Relaxed structures: Cd7HgS7Se

One point defect at a time was put into Cd7HgS7Se: S vacancy (site 1 of 7); S interstitial. The perfect cell has 48 atoms. Its lattice was held, and the atoms relaxed.

Cd7HgS7Se (R3m), relaxed in HSE06:
{"group": "R3m", "cell": {"a": 4.188, "c": 82.081}, "sites": [["Cd", "3a", 0, 0, 0.0002], ["Cd", "3a", 0, 0, 0.1238], ["Cd", "3a", 0, 0, 0.2512], ["Cd", "3a", 0, 0, 0.3748], ["Cd", "3a", 0, 0, 0.6257], ["Cd", "3a", 0, 0, 0.7493], ["Cd", "3a", 0, 0, 0.8767], ["Hg", "3a", 0, 0, 0.4982], ["S", "3a", 0, 0, 0.0927], ["S", "3a", 0, 0, 0.2201], ["S", "3a", 0, 0, 0.3437], ["S", "3a", 0, 0, 0.4672], ["S", "3a", 0, 0, 0.5946], ["S", "3a", 0, 0, 0.7182], ["S", "3a", 0, 0, 0.9692], ["Se", "3a", 0, 0, 0.8443]]}

A neutral S vacancy (site 1 of 7) in Cd7HgS7Se (R3m), 48-atom cell, relaxed in HSE06:
47
Lattice="0 -7.253 0 -6.2813 -3.6265 0 2.0938 -1.2088 -27.3604" pbc="T T T"
Cd 1.892 -8.346 -26.852
S -2.071 -8.598 -24.838
S 0.129 -4.788 -24.838
Cd -4.216 -10.122 -24.283
Cd 0.375 -2.168 -24.283
Cd -1.631 -6.313 -23.932
S -4.096 -9.793 -21.678
S 0.151 -2.438 -21.678
S -1.984 -6.108 -21.478
Cd -4.122 -7.375 -20.79
Cd -1.956 -3.624 -20.79
Cd 0.154 -7.343 -20.66
S -4.118 -7.311 -18.211
S -2.01 -3.659 -18.211
S 0.08 -7.3 -18.127
Cd -2.036 -8.511 -17.309
Cd -4.088 -4.894 -17.331
Cd 0.071 -4.862 -17.309
Se -4.162 -4.851 -14.653
Se -2.078 -8.473 -14.638
Se 0.016 -4.845 -14.638
Hg -4.174 -9.687 -13.568
Hg -2.08 -6.053 -13.557
Hg 0.02 -2.423 -13.568
S -4.213 -9.661 -11.009
S -2.116 -6.032 -11.004
S -0.022 -2.402 -11.009
Cd -4.215 -7.241 -10.154
Cd -2.118 -3.61 -10.154
Cd -0.026 -7.239 -10.141
S -4.253 -7.215 -7.589
S -0.073 -7.212 -7.575
S -2.16 -3.59 -7.589
Cd -2.169 -8.43 -6.713
Cd -4.258 -4.795 -6.724
Cd -0.066 -4.788 -6.713
S -4.283 -4.781 -4.163
S -2.227 -8.422 -4.15
S -0.102 -4.741 -4.15
Cd -4.337 -9.633 -3.268
Cd -2.176 -5.998 -3.323
Cd -0.109 -2.308 -3.268
S -2.188 -5.991 -0.771
S -4.411 -9.648 -0.698
S -0.132 -2.237 -0.698
Cd -4.32 -7.173 -0.026
Cd -2.23 -3.553 -0.026

A neutral S vacancy (site 1 of 7) in Cd7HgS7Se (R3m), 48-atom cell, relaxed in PBEsol:
47
Lattice="0 -7.1791 0 -6.2173 -3.5895 0 2.0724 -1.1965 -27.0881" pbc="T T T"
Cd 1.869 -8.259 -26.529
S -2.048 -8.532 -24.587
S 0.147 -4.731 -24.587
Cd -4.182 -10.056 -24.073
Cd 0.4 -2.12 -24.073
Cd -1.596 -6.258 -23.703
S -4.06 -9.696 -21.497
S 0.149 -2.406 -21.497
S -1.971 -6.042 -21.271
Cd -4.089 -7.305 -20.612
Cd -1.936 -3.576 -20.612
Cd 0.147 -7.265 -20.473
S -4.087 -7.234 -18.059
S -1.997 -3.614 -18.059
S 0.071 -7.221 -17.964
Cd -2.026 -8.419 -17.156
Cd -4.051 -4.841 -17.186
Cd 0.06 -4.806 -17.156
Se -2.066 -8.381 -14.512
Se -4.124 -4.799 -14.533
Se 0.007 -4.79 -14.512
Hg -4.141 -9.587 -13.428
Hg -2.067 -5.987 -13.41
Hg 0.014 -2.391 -13.428
S -4.169 -9.565 -10.892
S -2.092 -5.972 -10.882
S -0.019 -2.377 -10.892
Cd -4.169 -7.171 -10.041
Cd -0.022 -7.168 -10.023
Cd -2.093 -3.574 -10.041
S -4.202 -7.146 -7.501
S -0.065 -7.142 -7.482
S -2.13 -3.558 -7.501
Cd -2.14 -8.35 -6.628
Cd -4.205 -4.752 -6.641
Cd -0.057 -4.742 -6.628
S -2.205 -8.343 -4.09
S -4.231 -4.737 -4.105
S -0.096 -4.689 -4.09
Cd -2.144 -5.942 -3.273
Cd -4.294 -9.541 -3.214
Cd -0.102 -2.281 -3.214
S -4.384 -9.555 -0.67
S -2.157 -5.934 -0.745
S -0.135 -2.196 -0.67
Cd -4.281 -7.096 -0.022
Cd -2.213 -3.514 -0.022

A neutral S vacancy (site 1 of 7) in Cd7HgS7Se (R3m), 48-atom cell, relaxed in r2SCAN:
47
Lattice="0 -7.2437 0 -6.2732 -3.6218 0 2.0911 -1.2073 -27.3378" pbc="T T T"
Cd 1.89 -8.336 -26.774
S -2.065 -8.6 -24.816
S 0.142 -4.779 -24.816
Cd -4.211 -10.142 -24.289
Cd 0.404 -2.149 -24.289
Cd -1.62 -6.309 -23.922
S -4.095 -9.784 -21.687
S 0.152 -2.428 -21.687
S -1.987 -6.098 -21.469
Cd -4.123 -7.371 -20.797
Cd -1.952 -3.61 -20.797
Cd 0.15 -7.331 -20.655
S -4.118 -7.302 -18.221
S -2.009 -3.65 -18.221
S 0.077 -7.289 -18.125
Cd -2.039 -8.498 -17.308
Cd -4.082 -4.888 -17.339
Cd 0.066 -4.852 -17.308
Se -4.157 -4.844 -14.664
Se -2.08 -8.459 -14.643
Se 0.011 -4.836 -14.643
Hg -4.174 -9.675 -13.552
Hg 0.018 -2.415 -13.552
Hg -2.081 -6.043 -13.534
S -4.209 -9.649 -10.991
S -2.113 -6.024 -10.981
S -0.022 -2.397 -10.991
Cd -4.21 -7.233 -10.136
Cd -0.025 -7.23 -10.118
Cd -2.115 -3.604 -10.136
S -4.245 -7.207 -7.573
S -0.071 -7.203 -7.554
S -2.155 -3.587 -7.573
Cd -2.165 -8.422 -6.692
Cd -4.249 -4.791 -6.706
Cd -0.063 -4.781 -6.692
S -2.228 -8.415 -4.132
S -4.274 -4.777 -4.147
S -0.101 -4.73 -4.132
Cd -2.168 -5.993 -3.305
Cd -4.336 -9.624 -3.248
Cd -0.107 -2.299 -3.248
S -2.176 -5.988 -0.756
S -4.42 -9.641 -0.682
S -0.134 -2.219 -0.682
Cd -4.318 -7.162 -0.026
Cd -2.231 -3.546 -0.026

A neutral S interstitial in Cd7HgS7Se (R3m), 48-atom cell, relaxed in HSE06:
49
Lattice="0 -7.253 0 -6.2813 -3.6265 0 2.0938 -1.2088 -27.3604" pbc="T T T"
S -2.096 -8.64 -24.907
S -4.195 -5.013 -24.906
S -0.005 -4.992 -24.922
Cd -4.204 -9.845 -24.125
Cd -2.088 -6.22 -24.126
Cd -0.005 -2.59 -24.075
S -4.23 -9.96 -21.602
S -2.062 -6.334 -21.603
S -0.005 -2.732 -21.543
Cd -4.139 -7.544 -20.797
Cd -2.153 -3.918 -20.797
Cd -0.006 -7.576 -20.742
S -4.054 -7.735 -18.289
S -2.238 -4.109 -18.29
S -0.006 -7.71 -18.184
Cd -0.005 -5.285 -17.643
Cd -2.026 -9.025 -17.304
Cd -4.266 -5.398 -17.305
S -0.006 -3.589 -15.816
Se -2.039 -8.03 -14.655
Se -4.251 -4.405 -14.654
Se -0.005 -4.326 -13.757
Hg -3.969 -9.29 -13.498
Hg -2.322 -5.665 -13.496
Hg -0.005 -1.58 -13.204
S -4.175 -9.366 -10.918
S -2.115 -5.739 -10.916
S -0.004 -2.035 -10.755
Cd -4.177 -6.959 -10.087
Cd -2.114 -3.332 -10.087
Cd -0.004 -6.853 -10.022
S -4.194 -7.053 -7.552
S -2.097 -3.425 -7.553
S -0.004 -7.026 -7.509
Cd -2.102 -8.264 -6.745
Cd -4.188 -4.637 -6.747
Cd -0.005 -4.613 -6.713
S -2.099 -8.382 -4.216
S -4.19 -4.755 -4.217
S -0.006 -4.748 -4.193
Cd -4.191 -9.595 -3.409
Cd -2.101 -5.969 -3.406
Cd -0.003 -2.33 -3.402
S -4.197 -9.717 -0.883
S -2.099 -6.088 -0.879
S 0 -2.461 -0.878
Cd -4.189 -7.305 -0.074
Cd -2.099 -3.669 -0.086
Cd -0.008 -0.049 -0.072

A neutral S interstitial in Cd7HgS7Se (R3m), 48-atom cell, relaxed in PBEsol:
49
Lattice="0 -7.1791 0 -6.2173 -3.5895 0 2.0724 -1.1965 -27.0881" pbc="T T T"
S -2.072 -8.611 -24.652
S -0.005 -4.993 -24.666
S -4.155 -5.02 -24.65
Cd -4.161 -9.801 -23.88
Cd -2.066 -6.213 -23.882
Cd -0.005 -2.619 -23.812
S -4.187 -9.943 -21.382
S -2.04 -6.354 -21.383
S -0.005 -2.787 -21.304
Cd -4.093 -7.554 -20.576
Cd -2.134 -3.965 -20.578
Cd -0.005 -7.575 -20.512
S -3.99 -7.794 -18.093
S -2.238 -4.205 -18.094
S -0.005 -7.718 -17.987
Cd -0.006 -5.305 -17.458
Cd -1.977 -9.072 -17.096
Cd -4.251 -5.482 -17.095
S -0.007 -3.497 -15.71
Se -2.013 -7.819 -14.579
Se -4.214 -4.233 -14.578
Se -0.005 -4.158 -13.609
Hg -3.9 -9.069 -13.37
Hg -2.327 -5.478 -13.364
Hg -0.007 -1.428 -13.096
S -4.132 -9.193 -10.821
S -2.093 -5.603 -10.817
S -0.004 -1.933 -10.663
Cd -4.139 -6.809 -9.995
Cd -2.087 -3.217 -9.995
Cd -0.003 -6.703 -9.928
S -4.152 -6.932 -7.484
S -2.074 -3.341 -7.484
S -0.004 -6.904 -7.438
Cd -2.081 -8.129 -6.682
Cd -4.145 -4.54 -6.685
Cd -0.005 -4.513 -6.644
S -2.078 -8.282 -4.176
S -4.148 -4.693 -4.179
S -0.007 -4.685 -4.149
Cd -4.148 -9.483 -3.374
Cd -2.081 -5.894 -3.37
Cd -0.003 -2.29 -3.366
S -4.155 -9.642 -0.872
S -2.078 -6.048 -0.867
S 0.001 -2.459 -0.866
Cd -4.145 -7.255 -0.067
Cd -2.077 -3.652 -0.079
Cd -0.01 -0.071 -0.064

A neutral S interstitial in Cd7HgS7Se (R3m), 48-atom cell, relaxed in r2SCAN:
49
Lattice="0 -7.2437 0 -6.2732 -3.6218 0 2.0911 -1.2073 -27.3378" pbc="T T T"
S -2.091 -8.688 -24.882
S -4.192 -5.064 -24.879
S -0.005 -5.038 -24.896
Cd -4.198 -9.888 -24.1
Cd -2.084 -6.268 -24.102
Cd -0.005 -2.642 -24.032
S -4.225 -10.043 -21.581
S -2.058 -6.421 -21.582
S -0.005 -2.821 -21.502
Cd -4.129 -7.632 -20.767
Cd -2.153 -4.01 -20.768
Cd -0.005 -7.653 -20.701
S -4.027 -7.88 -18.263
S -2.255 -4.258 -18.264
S -0.005 -7.804 -18.155
Cd -0.005 -5.37 -17.606
Cd -1.996 -9.169 -17.255
Cd -4.286 -5.546 -17.255
S -0.005 -3.554 -15.834
Se -2.035 -7.859 -14.712
Se -4.25 -4.238 -14.712
Se -0.006 -4.182 -13.727
Hg -3.918 -9.118 -13.481
Hg -2.367 -5.496 -13.479
Hg -0.007 -1.401 -13.225
S -4.168 -9.278 -10.913
S -2.115 -5.655 -10.912
S -0.004 -1.945 -10.774
Cd -4.182 -6.868 -10.089
Cd -2.101 -3.246 -10.089
Cd -0.005 -6.765 -10.017
S -4.191 -6.997 -7.557
S -2.092 -3.374 -7.557
S -0.005 -6.968 -7.507
Cd -2.101 -8.206 -6.745
Cd -4.182 -4.584 -6.748
Cd -0.005 -4.557 -6.704
S -2.097 -8.358 -4.218
S -4.185 -4.736 -4.221
S -0.006 -4.728 -4.189
Cd -4.185 -9.57 -3.406
Cd -2.1 -5.949 -3.401
Cd -0.003 -2.311 -3.398
S -4.192 -9.727 -0.882
S -2.097 -6.1 -0.877
S 0.001 -2.478 -0.877
Cd -4.183 -7.318 -0.068
Cd -2.095 -3.682 -0.079
Cd -0.01 -0.069 -0.064
